Relaxed structures: BaPt2CuGa4

One point defect at a time was put into BaPt2CuGa4: Pt-on-Ga antisite (10-fold site); Ba vacancy; O interstitial. The perfect cell has 32 atoms. Its lattice was held, and the atoms relaxed.

A neutral Pt-on-Ga antisite (10-fold site) in BaPt2CuGa4 (R-3m), 32-atom cell, relaxed in r2SCAN:
{"group": "R3m", "cell": {"a": 8.591, "c": 28.918}, "sites": [["Ba", "3a", 0, 0, 0.4999], ["Ba", "9b", 0.0124, 0.5062, 0.501], ["Cu", "3a", 0, 0, 0.0103], ["Cu", "9b", 0.0185, 0.5092, 0.9962], ["Ga", "3a", 0, 0, 0.0936], ["Ga", "3a", 0, 0, 0.365], ["Ga", "3a", 0, 0, 0.6458], ["Ga", "9b", 0.0018, 0.5009, 0.9086], ["Ga", "9b", 0.0083, 0.5042, 0.0872], ["Ga", "9b", 0.0115, 0.5057, 0.3685], ["Ga", "9b", 0.0155, 0.5077, 0.6268], ["Pt", "3a", 0, 0, 0.2731], ["Pt", "3a", 0, 0, 0.7384], ["Pt", "3a", 0, 0, 0.9202], ["Pt", "9b", 0.0292, 0.5146, 0.2773], ["Pt", "9b", 0.1667, 0.3335, 0.0522]]}

A neutral Pt-on-Ga antisite (10-fold site) in BaPt2CuGa4 (R-3m), 32-atom cell, relaxed in PBEsol:
{"group": "R3m", "cell": {"a": 8.547, "c": 28.496}, "sites": [["Ba", "3a", 0, 0, 0.4998], ["Ba", "9b", 0.0159, 0.5079, 0.5013], ["Cu", "3a", 0, 0, 0.0107], ["Cu", "9b", 0.0176, 0.5088, 0.9959], ["Ga", "3a", 0, 0, 0.0955], ["Ga", "3a", 0, 0, 0.3654], ["Ga", "3a", 0, 0, 0.6454], ["Ga", "9b", 0.0034, 0.5017, 0.9071], ["Ga", "9b", 0.0088, 0.5044, 0.0883], ["Ga", "9b", 0.0122, 0.5061, 0.3681], ["Ga", "9b", 0.0163, 0.5082, 0.6273], ["Pt", "3a", 0, 0, 0.273], ["Pt", "3a", 0, 0, 0.7398], ["Pt", "3a", 0, 0, 0.9195], ["Pt", "9b", 0.0008, 0.5004, 0.7203], ["Pt", "9b", 0.0294, 0.5147, 0.2753]]}

A neutral Ba vacancy in BaPt2CuGa4 (R-3m), 32-atom cell, relaxed in r2SCAN:
{"group": "R-3m", "cell": {"a": 8.591, "c": 28.918}, "sites": [["Ba", "9e", 0, 0.5, 0], ["Cu", "3b", 0, 0, 0.5], ["Cu", "9d", 0, 0.5, 0.5], ["Ga", "6c", 0, 0, 0.1408], ["Ga", "6c", 0, 0, 0.412], ["Ga", "18h", 0.0112, 0.5056, 0.8702], ["Ga", "18h", 0.0255, 0.5127, 0.5909], ["Pt", "6c", 0, 0, 0.2372], ["Pt", "18h", 0.0023, 0.5011, 0.7796]]}

A neutral Ba vacancy in BaPt2CuGa4 (R-3m), 32-atom cell, relaxed in PBEsol:
{"group": "R-3m", "cell": {"a": 8.547, "c": 28.496}, "sites": [["Ba", "9e", 0, 0.5, 0], ["Cu", "3b", 0, 0, 0.5], ["Cu", "9d", 0, 0.5, 0.5], ["Ga", "6c", 0, 0, 0.142], ["Ga", "6c", 0, 0, 0.4108], ["Ga", "18h", 0.013, 0.5065, 0.8711], ["Ga", "18h", 0.0288, 0.5144, 0.5927], ["Pt", "6c", 0, 0, 0.2405], ["Pt", "18h", 0.0023, 0.5011, 0.7792]]}

A neutral O interstitial in BaPt2CuGa4 (R-3m), 32-atom cell, relaxed in r2SCAN:
{"group": "R3m", "cell": {"a": 8.591, "c": 28.918}, "sites": [["Ba", "3a", 0, 0, 0.9967], ["Ba", "9b", 0.0082, 0.5041, 0.9995], ["Cu", "3a", 0, 0, 0.5019], ["Cu", "9b", 0.1675, 0.335, 0.8316], ["Ga", "3a", 0, 0, 0.131], ["Ga", "3a", 0, 0, 0.4164], ["Ga", "3a", 0, 0, 0.5887], ["Ga", "3a", 0, 0, 0.8645], ["Ga", "9b", 0, 0.5, 0.8668], ["Ga", "9b", 0.0007, 0.5004, 0.5869], ["Ga", "9b", 0.1677, 0.3353, 0.7429], ["Ga", "9b", 0.1689, 0.3379, 0.4645], ["O", "3a", 0, 0, 0.3529], ["Pt", "3a", 0, 0, 0.2213], ["Pt", "3a", 0, 0, 0.772], ["Pt", "9b", 0.0013, 0.5006, 0.7755], ["Pt", "9b", 0.1668, 0.3335, 0.5554]]}

A neutral O interstitial in BaPt2CuGa4 (R-3m), 32-atom cell, relaxed in PBEsol:
{"group": "R3m", "cell": {"a": 8.547, "c": 28.496}, "sites": [["Ba", "3a", 0, 0, 0.9966], ["Ba", "9b", 0.008, 0.504, 0.9996], ["Cu", "3a", 0, 0, 0.502], ["Cu", "9b", 0.1675, 0.3351, 0.8317], ["Ga", "3a", 0, 0, 0.1305], ["Ga", "3a", 0, 0, 0.4154], ["Ga", "3a", 0, 0, 0.5902], ["Ga", "3a", 0, 0, 0.8651], ["Ga", "9b", 0.1668, 0.3336, 0.9216], ["Ga", "9b", 0.1669, 0.3338, 0.2001], ["Ga", "9b", 0.1675, 0.3351, 0.7416], ["Ga", "9b", 0.1687, 0.3375, 0.4647], ["O", "3a", 0, 0, 0.3507], ["Pt", "3a", 0, 0, 0.2218], ["Pt", "3a", 0, 0, 0.7715], ["Pt", "9b", 0, 0.5, 0.2236], ["Pt", "9b", 0.0011, 0.5006, 0.7742]]}
